Relaxed structures: ZnSiN2

The amount of Fe in ZnSiN2 was varied, by putting it in place of one Si atom in cells of 32 and 16 atoms. In each cell the atoms and the lattice relaxed.

ZnSiN2 (Pna21), relaxed in HSE12:
{"group": "Pna2_1", "cell": {"a": 5.23, "b": 6.254, "c": 5.008}, "sites": [["N", "4a", 0.0548, 0.5983, 0.3465], ["N", "4a", 0.1084, 0.1525, 0.4061], ["Si", "4a", 0.0723, 0.6253, 0.0006], ["Zn", "4a", 0.084, 0.1243, 0.999]]}

Fe substituting for Si in ZnSiN2 (Pna21), 12.5% Fe, spin-polarized, relaxed in r2SCAN:
32
Lattice="-5.2753 -0.0214 -5.0509 5.288 -0.0066 -5.0643 -0.0022 -6.2552 -5.075" pbc="T T T"
N 0.577 -5.317 -13.125
Si -0.386 -3.933 -12.617
N -2.95 -5.652 -10.918
N 2.353 -5.66 -10.916
N -0.284 -3.785 -10.874
Zn 0.473 -5.51 -10.134
Zn -2.181 -3.944 -10.13
Zn 3.1 -3.925 -10.129
Si 0.396 -2.37 -10.115
N 0.299 -2.533 -8.373
N -2.33 -0.646 -8.368
N 0.581 -5.326 -8.108
N -2.08 -4.098 -8.103
N 3.223 -4.095 -8.083
Si -3.03 -5.482 -7.593
Si 2.258 -5.483 -7.615
Si -0.396 -3.946 -7.634
Zn -3.076 -2.367 -7.585
Zn 2.206 -2.372 -7.599
Zn -0.437 -0.808 -7.608
N -0.359 -3.825 -5.909
N 2.216 -2.192 -5.597
N -0.637 -0.909 -5.569
N -3.214 -2.203 -5.525
N 4.757 -0.922 -5.521
Zn 0.448 -5.448 -5.054
Fe 0.403 -2.343 -5.056
Si 3.073 -0.789 -5.061
Si -2.304 -0.795 -5.042
N -2.359 -0.623 -3.307
N 0.288 -2.472 -3.18
Zn -0.459 -0.759 -2.504

Fe substituting for Si in ZnSiN2 (Pna21), 12.5% Fe, spin-polarized, relaxed in PBEsol:
32
Lattice="-5.2819 -0.0179 -5.0529 5.2852 -0.0276 -5.0564 0.0075 -6.2339 -5.0829" pbc="T T T"
N 0.572 -5.321 -13.138
Si -0.386 -3.93 -12.628
N 2.349 -5.653 -10.909
N -2.963 -5.626 -10.919
N -0.287 -3.796 -10.879
Zn 0.473 -5.514 -10.138
Zn -2.172 -3.949 -10.13
Zn 3.105 -3.926 -10.128
Si 0.394 -2.375 -10.119
N 0.306 -2.519 -8.371
N -2.33 -0.658 -8.357
N 0.581 -5.32 -8.124
N -2.081 -4.077 -8.113
N 3.225 -4.081 -8.096
Si -3.03 -5.463 -7.6
Si 2.26 -5.472 -7.619
Si -0.394 -3.937 -7.642
Zn -3.072 -2.363 -7.578
Zn 2.198 -2.383 -7.585
Zn -0.447 -0.819 -7.589
N -0.349 -3.805 -5.912
N 2.208 -2.229 -5.581
N -0.642 -0.922 -5.56
N -3.211 -2.204 -5.539
N 4.753 -0.932 -5.528
Zn 0.456 -5.427 -5.061
Fe 0.405 -2.343 -5.053
Si 3.067 -0.809 -5.051
Si -2.305 -0.792 -5.043
N -2.358 -0.631 -3.299
N 0.313 -2.439 -3.192
Zn -0.467 -0.755 -2.504

Fe substituting for Si in ZnSiN2 (Pna21), 12.5% Fe, spin-polarized, relaxed in HSE12:
32
Lattice="-5.2737 -0.0243 -5.0402 5.2883 0.0024 -5.0555 -0.0083 -6.2573 -5.0615" pbc="T T T"
N 0.577 -5.31 -13.092
Si -0.385 -3.93 -12.587
N -2.942 -5.659 -10.893
N 2.353 -5.656 -10.893
N -0.283 -3.782 -10.849
Zn 0.485 -5.492 -10.105
Zn -2.178 -3.94 -10.109
Zn 3.096 -3.921 -10.107
Si 0.39 -2.367 -10.095
N 0.293 -2.537 -8.357
N 0.58 -5.322 -8.078
N -2.079 -4.105 -8.079
N 3.223 -4.097 -8.058
Si -3.032 -5.483 -7.574
Si 2.257 -5.48 -7.597
Si -0.4 -3.945 -7.613
Zn -3.082 -2.369 -7.573
Zn 2.204 -2.368 -7.588
Zn -0.437 -0.799 -7.623
N -0.363 -3.815 -5.894
N 2.211 -2.176 -5.583
N -0.647 -0.903 -5.568
N -3.222 -2.203 -5.507
N 4.754 -0.919 -5.504
Si 3.071 -0.783 -5.056
Zn 0.443 -5.454 -5.046
Fe 0.407 -2.343 -5.048
Si -2.319 -0.801 -5.026
N -2.363 -0.622 -3.3
N 2.939 -0.618 -3.314
N 0.277 -2.482 -3.172
Zn -0.459 -0.76 -2.499

Fe substituting for Si in ZnSiN2 (Pna21), 25% Fe, spin-polarized, relaxed in r2SCAN:
16
Lattice="-0.0087 0.0103 5.084 5.3146 0.004 -0.0091 0.0046 6.2572 0.0128" pbc="T T T"
Zn 0.471 0.781 0.018
Zn 3.109 2.344 0.002
Fe 0.41 3.911 0.012
Si 3.048 5.504 0.012
N 2.945 5.655 1.755
N 0.29 3.761 1.906
N 0.575 0.952 2.046
N 3.222 2.174 2.038
Si 2.256 0.791 2.533
Si 4.902 2.324 2.541
Zn 2.217 3.913 2.54
Zn 4.85 5.494 2.544
N 2.325 0.637 4.286
N 4.947 2.413 4.28
N 2.218 4.081 4.565
N 4.708 5.426 4.583

Fe substituting for Si in ZnSiN2 (Pna21), 25% Fe, spin-polarized, relaxed in PBEsol:
16
Lattice="-0.0042 0.0127 5.0756 5.3092 0.0005 -0.0044 0.0006 6.2291 0.0159" pbc="T T T"
Zn 0.468 0.774 0.019
Zn 3.107 2.334 0.009
Si 3.043 5.474 0.019
N 2.95 5.618 1.769
N 0.301 3.757 1.886
N 0.57 0.939 2.037
N 3.215 2.176 2.032
Si 2.253 0.788 2.534
Si 4.897 2.316 2.537
Zn 2.212 3.895 2.546
Zn 4.844 5.467 2.553
N 2.32 0.645 4.29
N 4.947 2.408 4.283
N 2.204 4.054 4.562
N 4.71 5.39 4.581
Fe 0.403 3.904 5.084

Fe substituting for Si in ZnSiN2 (Pna21), 25% Fe, spin-polarized, relaxed in HSE12:
16
Lattice="-0.0156 0.0116 5.088 5.3106 0.0164 -0.0164 0.0192 6.2718 0.0145" pbc="T T T"
Zn 0.486 0.798 0.026
Zn 3.117 2.352 -0.001
Fe 0.421 3.915 0.021
Si 3.048 5.521 0.011
N 2.947 5.679 1.749
N 0.283 3.761 1.914
N 3.222 2.177 2.04
N 0.577 0.957 2.053
Si 2.257 0.799 2.528
Si 4.898 2.34 2.544
Zn 2.22 3.927 2.537
Zn 4.856 5.521 2.526
N 2.33 0.641 4.28
N 4.941 2.428 4.275
N 2.222 4.111 4.568
N 4.704 5.46 4.578
